Al2Ga3As3Sb2 (R3m)

This crystal was built from Ga5As3Sb2 (R3m; itself made from GaAs by substitution) by replacing 40% of the Ga by Al in an ordered pattern.

The geometry is from PBE (420 eV cutoff) under symmetry constraints. Values from the machine-learned potential MACE-MPA-0 follow a separate relaxation.

Computing times, on virtual CPUs of a shared Intel Xeon (Granite Rapids) server
Method | k-points | One run
PBE | 8×8×8 | 2.8 min on 2 CPUs
MACE-MPA-0 | n/a | under 1 s on 1 CPU
One run is the wall time to compute the 10-atom cell from scratch, at fixed geometry with those k-points, plus any analysis of its bands, orbitals and charges, which differs between methods.

{"space_group": "R3m (No. 160, hexagonal axes)", "abc_angstrom": [4.2, 4.2, 51.418], "angles": [90, 90, 120], "sites": [["Ga", "3a", 0, 0, 0.9986], ["Ga", "3a", 0, 0, 0.4034], ["Al", "3a", 0, 0, 0.7999], ["Ga", "3a", 0, 0, 0.1968], ["Al", "3a", 0, 0, 0.6017], ["As", "3a", 0, 0, 0.4518], ["As", "3a", 0, 0, 0.8482], ["As", "3a", 0, 0, 0.65], ["Sb", "3a", 0, 0, 0.0508], ["Sb", "3a", 0, 0, 0.2489]]}

Method | Formation energy (eV/atom) | Volume per atom (Å³) | Bulk modulus (GPa)
PBE | −0.275 | 26.18 | n/a
MACE-MPA-0 | −0.278 | 25.97 | 56

It has no band gap in PBE.

At 0 K, MACE-MPA-0 finds no imaginary vibration at the zone centre.